Relaxed structures: CdGaAlSSe3

Biaxial strain was applied to CdGaAlSSe3 in the (001) plane. Positive strain is tensile. Indices refer to the conventional cell of the ordered crystal (P1). On the tetragonal axes of the simpler crystal in which S and Se aren't told apart, (001) is of the type {001}. The atoms and the rest of the lattice relaxed, so that the only stress is the imposed one.

CdGaAlSSe3 (P1), relaxed in PBEsol (our DFT code):
7
Lattice="-5.6563 -0.0003 -0.0001 0.0768 -5.699 -0.0001 2.7297 2.8711 5.3264" pbc="T T T"
Se -1.423 -4.141 1.485
Se -4.22 -1.62 1.489
Ga -2.846 -0.042 2.697
Se 1.186 1.344 3.84
S -1.376 -1.314 3.929
Al -0.114 -0.036 5.316
Cd -2.923 2.864 5.322

CdGaAlSSe3 (P1), relaxed in HSE12 (our DFT code):
7
Lattice="-5.7434 -0.0014 0.0048 0.0768 -5.7903 -0.0033 2.7678 2.9205 5.3358" pbc="T T T"
Se -1.499 -4.245 1.455
Se -4.228 -1.611 1.462
Ga -2.892 -0.04 2.706
Se 1.233 1.316 3.877
S -1.436 -1.28 3.973
Al -0.119 -0.032 5.324
Cd -2.976 2.91 5.336

CdGaAlSSe3 (P1), -2% biaxial strain in the (001) plane, relaxed in HSE06 (our DFT code):
7
Lattice="-5.6376 -0.0014 0.0046 0.0755 -5.6836 -0.002 2.7168 2.8656 5.4646" pbc="T T T"
Se -1.449 -4.146 1.497
Se -4.174 -1.603 1.503
Ga -2.838 -0.041 2.771
Se 1.19 1.315 3.967
S -1.39 -1.279 4.061
Al -0.116 -0.033 5.454
Cd -2.921 2.856 5.465

CdGaAlSSe3 (P1), -2% biaxial strain in the (001) plane, relaxed in PBEsol (our DFT code):
7
Lattice="-5.5431 -0.0003 -0.0004 0.0752 -5.585 0.0018 2.6755 2.8118 5.4442" pbc="T T T"
Se -1.374 -4.039 1.523
Se -4.158 -1.608 1.526
Ga -2.788 -0.044 2.756
Se 1.143 1.338 3.925
S -1.329 -1.309 4.01
Al -0.111 -0.037 5.435
Cd -2.864 2.805 5.44

CdGaAlSSe3 (P1), -2% biaxial strain in the (001) plane, relaxed in r2SCAN (our DFT code):
7
Lattice="-5.6273 -0.0034 0.0008 0.0733 -5.6732 0.0022 2.7165 2.8573 5.4493" pbc="T T T"
Se -1.445 -4.135 1.501
Se -4.175 -1.606 1.504
Ga -2.831 -0.045 2.761
S -1.377 -1.287 4.038
Se 1.188 1.314 3.955
Al -0.114 -0.038 5.44
Cd -2.907 2.848 5.445

CdGaAlSSe3 (P1), -2% biaxial strain in the (001) plane, relaxed in HSE12 (our DFT code):
7
Lattice="-5.6282 -0.0014 0.0042 0.0753 -5.6743 -0.0016 2.7127 2.8605 5.4515" pbc="T T T"
Se -1.448 -4.141 1.493
Se -4.166 -1.598 1.499
Ga -2.833 -0.041 2.764
Se 1.19 1.31 3.958
S -1.388 -1.276 4.05
Al -0.116 -0.033 5.441
Cd -2.915 2.851 5.452

CdGaAlSSe3 (P1), -1% biaxial strain in the (001) plane, relaxed in HSE06 (our DFT code):
7
Lattice="-5.6951 -0.0014 0.005 0.0762 -5.7416 -0.0028 2.7441 2.8955 5.4073" pbc="T T T"
Se -1.474 -4.198 1.478
Se -4.206 -1.609 1.484
Ga -2.868 -0.041 2.742
Se 1.212 1.317 3.927
S -1.413 -1.281 4.022
Al -0.118 -0.032 5.397
Cd -2.951 2.886 5.408

CdGaAlSSe3 (P1), -1% biaxial strain in the (001) plane, relaxed in PBEsol (our DFT code):
7
Lattice="-5.5997 -0.0003 -0.0003 0.076 -5.642 0.0009 2.7026 2.8415 5.3861" pbc="T T T"
Se -1.398 -4.09 1.504
Se -4.189 -1.614 1.508
Ga -2.817 -0.043 2.727
Se 1.165 1.341 3.883
S -1.353 -1.312 3.97
Al -0.112 -0.037 5.376
Cd -2.894 2.834 5.382

CdGaAlSSe3 (P1), -1% biaxial strain in the (001) plane, relaxed in r2SCAN (our DFT code):
7
Lattice="-5.6847 -0.0034 0.0008 0.0741 -5.7311 0.0015 2.7441 2.8873 5.3893" pbc="T T T"
Se -1.469 -4.186 1.482
Se -4.207 -1.613 1.486
Ga -2.861 -0.044 2.731
Se 1.209 1.318 3.912
S -1.4 -1.29 3.997
Al -0.116 -0.037 5.379
Cd -2.937 2.878 5.385

CdGaAlSSe3 (P1), -1% biaxial strain in the (001) plane, relaxed in TM (VASP):
7
Lattice="-5.6147 -0.0095 -0.0115 0.0669 -5.6657 0.0116 2.7251 2.848 5.3499" pbc="T T T"
Se -1.43 -4.107 1.502
Se -4.195 -1.636 1.499
Ga -2.824 -0.057 2.703
S -1.331 -1.315 3.926
Se 1.172 1.33 3.868
Cd -2.806 -2.828 5.344
Al -0.105 -0.05 5.339

CdGaAlSSe3 (P1), -1% biaxial strain in the (001) plane, relaxed in HSE12 (our DFT code):
7
Lattice="-5.6856 -0.0015 0.0045 0.076 -5.7322 -0.0025 2.7401 2.8905 5.3947" pbc="T T T"
Se -1.473 -4.193 1.474
Se -4.197 -1.605 1.481
Ga -2.862 -0.04 2.736
Se 1.212 1.313 3.918
S -1.412 -1.278 4.013
Al -0.118 -0.033 5.384
Cd -2.946 2.881 5.395

CdGaAlSSe3 (P1), +1% biaxial strain in the (001) plane, relaxed in HSE06 (our DFT code):
7
Lattice="-5.8101 -0.0014 0.0052 0.0778 -5.8576 -0.0044 2.7996 2.9554 5.2885" pbc="T T T"
Se -1.524 -4.301 1.439
Se -4.268 -1.622 1.447
Ga -2.926 -0.039 2.683
Se 1.254 1.323 3.843
S -1.46 -1.285 3.942
Al -0.121 -0.032 5.276
Cd -3.011 2.944 5.289

CdGaAlSSe3 (P1), +1% biaxial strain in the (001) plane, relaxed in PBEsol (our DFT code):
7
Lattice="-5.7128 -0.0003 0 0.0775 -5.756 -0.001 2.7569 2.9007 5.2647" pbc="T T T"
Se -1.447 -4.192 1.466
Se -4.251 -1.627 1.471
Ga -2.875 -0.041 2.666
Se 1.207 1.348 3.796
S -1.4 -1.316 3.886
Al -0.115 -0.035 5.253
Cd -2.953 2.893 5.26

CdGaAlSSe3 (P1), +1% biaxial strain in the (001) plane, relaxed in r2SCAN (our DFT code):
7
Lattice="-5.7995 -0.0035 0.0011 0.0756 -5.8469 -0.0001 2.7993 2.9471 5.2641" pbc="T T T"
Se -1.519 -4.288 1.442
Se -4.27 -1.627 1.448
Ga -2.919 -0.043 2.668
Se 1.25 1.324 3.823
S -1.445 -1.295 3.91
Al -0.119 -0.037 5.253
Cd -2.998 2.937 5.259

CdGaAlSSe3 (P1), +1% biaxial strain in the (001) plane, relaxed in HSE12 (our DFT code):
7
Lattice="-5.8005 -0.0015 0.0049 0.0776 -5.848 -0.0041 2.7953 2.9503 5.2754" pbc="T T T"
Se -1.524 -4.296 1.435
Se -4.259 -1.617 1.443
Ga -2.921 -0.039 2.676
Se 1.254 1.319 3.834
S -1.459 -1.282 3.932
Al -0.121 -0.032 5.263
Cd -3.006 2.94 5.275

CdGaAlSSe3 (P1), +2% biaxial strain in the (001) plane, relaxed in HSE06 (our DFT code):
7
Lattice="-5.8677 -0.0014 0.0055 0.0785 -5.9156 -0.0052 2.8273 2.9852 5.2265" pbc="T T T"
Se -1.55 -4.353 1.419
Se -4.299 -1.629 1.428
Ga -2.956 -0.038 2.652
Se 1.275 1.326 3.799
S -1.483 -1.287 3.9
Al -0.123 -0.032 5.214
Cd -3.041 2.974 5.226

CdGaAlSSe3 (P1), +2% biaxial strain in the (001) plane, relaxed in PBEsol (our DFT code):
7
Lattice="-5.7694 -0.0003 0.0002 0.0783 -5.8129 -0.0019 2.784 2.9302 5.201" pbc="T T T"
Se -1.471 -4.243 1.446
Se -4.282 -1.633 1.452
Ga -2.904 -0.04 2.634
Se 1.228 1.351 3.75
S -1.423 -1.319 3.842
Al -0.117 -0.035 5.189
Cd -2.983 2.922 5.196

CdGaAlSSe3 (P1), +2% biaxial strain in the (001) plane, relaxed in r2SCAN (our DFT code):
7
Lattice="-5.857 -0.0035 0.0014 0.0763 -5.9048 -0.0008 2.8268 2.977 5.1987" pbc="T T T"
Se -1.543 -4.339 1.422
Se -4.302 -1.634 1.428
Ga -2.949 -0.042 2.635
Se 1.271 1.327 3.776
S -1.468 -1.297 3.865
Al -0.121 -0.036 5.187
Cd -3.028 2.967 5.193

CdGaAlSSe3 (P1), +2% biaxial strain in the (001) plane, relaxed in HSE12 (our DFT code):
7
Lattice="-5.8579 -0.0015 0.0052 0.0783 -5.9059 -0.0049 2.8229 2.9801 5.2134" pbc="T T T"
Se -1.549 -4.348 1.415
Se -4.291 -1.624 1.424
Ga -2.951 -0.038 2.645
Se 1.275 1.322 3.79
S -1.482 -1.284 3.89
Al -0.123 -0.032 5.201
Cd -3.036 2.969 5.213

CdGaAlSSe3 (P1), +2% biaxial strain in the (001) plane, other dimensions held, relaxed in HSE06 (our DFT code):
7
Lattice="-5.8677 -0.0014 0.005 0.0785 -5.9156 -0.0037 2.8276 2.9839 5.3489" pbc="T T T"
Se -1.562 -4.365 1.436
Se -4.285 -1.619 1.444
Ga -2.955 -0.039 2.714
Se 1.285 1.314 3.904
S -1.496 -1.274 4.009
Al -0.122 -0.033 5.335
Cd -3.041 2.971 5.349

CdGaAlSSe3 (P1), +2% biaxial strain in the (001) plane, other dimensions held, relaxed in PBEsol (our DFT code):
7
Lattice="-5.7694 -0.0003 -0.0001 0.0783 -5.8129 -0.0001 2.7843 2.9285 5.3264" pbc="T T T"
Se -1.482 -4.256 1.463
Se -4.267 -1.623 1.469
Ga -2.903 -0.041 2.698
Se 1.237 1.34 3.857
S -1.437 -1.305 3.955
Al -0.115 -0.037 5.314
Cd -2.982 2.918 5.322

CdGaAlSSe3 (P1), +2% biaxial strain in the (001) plane, other dimensions held, relaxed in r2SCAN (our DFT code):
7
Lattice="-5.857 -0.0035 0.001 0.0763 -5.9048 0.0007 2.8271 2.9756 5.3273" pbc="T T T"
Se -1.555 -4.352 1.441
Se -4.287 -1.624 1.446
Ga -2.948 -0.043 2.701
Se 1.28 1.316 3.886
S -1.482 -1.283 3.979
Al -0.119 -0.038 5.315
Cd -3.027 2.963 5.322

CdGaAlSSe3 (P1), +2% biaxial strain in the (001) plane, other dimensions held, relaxed in TM (VASP):
7
Lattice="-5.7849 -0.0098 -0.0131 0.069 -5.8374 0.0112 2.8084 2.9354 5.2851" pbc="T T T"
Se -1.512 -4.262 1.464
Se -4.275 -1.644 1.46
Ga -2.897 -0.058 2.666
Se 1.245 1.324 3.833
S -1.411 -1.314 3.906
Al -0.111 -0.048 5.271
Cd -2.972 2.921 5.267

CdGaAlSSe3 (P1), +2% biaxial strain in the (001) plane, other dimensions held, relaxed in HSE12 (our DFT code):
7
Lattice="-5.8579 -0.0015 0.0047 0.0783 -5.9059 -0.0034 2.8232 2.9788 5.3363" pbc="T T T"
Se -1.561 -4.361 1.432
Se -4.276 -1.614 1.44
Ga -2.95 -0.039 2.708
Se 1.285 1.31 3.896
S -1.496 -1.27 3.999
Al -0.121 -0.033 5.323
Cd -3.035 2.966 5.336
